Relaxed structures: La2Y2O

In La2Y2O, one Y atom in 12 (14-fold site) was replaced by Gd or Lu. All runs used one cell of 30 atoms, in which the atoms and the lattice relaxed.

La2Y2O (P4/mmm), relaxed in PBEsol:
{"group": "P4/mmm", "cell": {"a": 5.242, "c": 4.626}, "sites": [["La", "2e", 0, 0.5, 0.5], ["O", "1b", 0, 0, 0.5], ["Y", "1a", 0, 0, 0], ["Y", "1c", 0.5, 0.5, 0]]}

Gd substituting for Y (14-fold site) in La2Y2O (P4/mmm), 1 in 12, spin-polarized, relaxed in PBEsol:
{"group": "I4/mmm", "cell": {"a": 7.4, "c": 27.867}, "sites": [["Gd", "2a", 0, 0, 0], ["La", "8f", 0.25, 0.25, 0.25], ["La", "16m", 0.2498, 0.2498, 0.0836], ["O", "4e", 0, 0, 0.0846], ["O", "4e", 0, 0, 0.2503], ["O", "4e", 0, 0, 0.4168], ["Y", "2b", 0, 0, 0.5], ["Y", "4c", 0, 0.5, 0], ["Y", "4e", 0, 0, 0.1671], ["Y", "4e", 0, 0, 0.3334], ["Y", "8g", 0, 0.5, 0.1669]]}

Gd substituting for Y (14-fold site) in La2Y2O (P4/mmm), 1 in 12, spin-polarized, relaxed in r2SCAN:
{"group": "I4/mmm", "cell": {"a": 7.627, "c": 27.89}, "sites": [["Gd", "2a", 0, 0, 0], ["La", "8f", 0.25, 0.25, 0.25], ["La", "16m", 0.2498, 0.2498, 0.4161], ["O", "4e", 0, 0, 0.085], ["O", "4e", 0, 0, 0.2504], ["O", "4e", 0, 0, 0.4168], ["Y", "2b", 0, 0, 0.5], ["Y", "4c", 0, 0.5, 0], ["Y", "4e", 0, 0, 0.1673], ["Y", "4e", 0, 0, 0.3332], ["Y", "8g", 0, 0.5, 0.1671]]}

Lu substituting for Y (14-fold site) in La2Y2O (P4/mmm), 1 in 12, relaxed in PBEsol:
{"group": "I4/mmm", "cell": {"a": 7.421, "c": 27.608}, "sites": [["La", "8f", 0.25, 0.25, 0.25], ["La", "16m", 0.2497, 0.2497, 0.0827], ["Lu", "2a", 0, 0, 0], ["O", "4e", 0, 0, 0.0816], ["O", "4e", 0, 0, 0.2497], ["O", "4e", 0, 0, 0.4166], ["Y", "2b", 0, 0, 0.5], ["Y", "4c", 0, 0.5, 0], ["Y", "4e", 0, 0, 0.1661], ["Y", "4e", 0, 0, 0.3334], ["Y", "8g", 0, 0.5, 0.1663]]}

Lu substituting for Y (14-fold site) in La2Y2O (P4/mmm), 1 in 12, relaxed in r2SCAN:
{"group": "I4/mmm", "cell": {"a": 7.659, "c": 27.502}, "sites": [["La", "8f", 0.25, 0.25, 0.25], ["La", "16m", 0.2492, 0.2492, 0.0825], ["Lu", "2a", 0, 0, 0], ["O", "4e", 0, 0, 0.0815], ["O", "4e", 0, 0, 0.2497], ["O", "4e", 0, 0, 0.4167], ["Y", "2b", 0, 0, 0.5], ["Y", "4c", 0, 0.5, 0], ["Y", "4e", 0, 0, 0.1661], ["Y", "4e", 0, 0, 0.3334], ["Y", "8g", 0, 0.5, 0.1663]]}
